Relaxed structures: SnGe

The crystal structure of SnGe was changed from wurtzite to zinc blende or NiAs type. The composition was held, and the atoms and the lattice relaxed within each structure's symmetry.

SnGe (F-43m), relaxed in PW91 (GPAW):
{"group": "F-43m", "cell": {"a": 6.2}, "sites": [["Ge", "4d", 0.25, 0.25, 0.75], ["Sn", "4a", 0, 0, 0]]}

SnGe (P63/mmc), relaxed in PW91 (GPAW):
{"group": "P6_3/mmc", "cell": {"a": 4.096, "c": 6.893}, "sites": [["Ge", "2c", "1/3", "2/3", 0.25], ["Sn", "2a", 0, 0, 0]]}

SnGe (P63/mmc), relaxed in LDA (CP2K):
{"group": "P6_3/mmc", "cell": {"a": 3.922, "c": 6.93}, "sites": [["Ge", "2c", "1/3", "2/3", 0.25], ["Sn", "2a", 0, 0, 0]]}
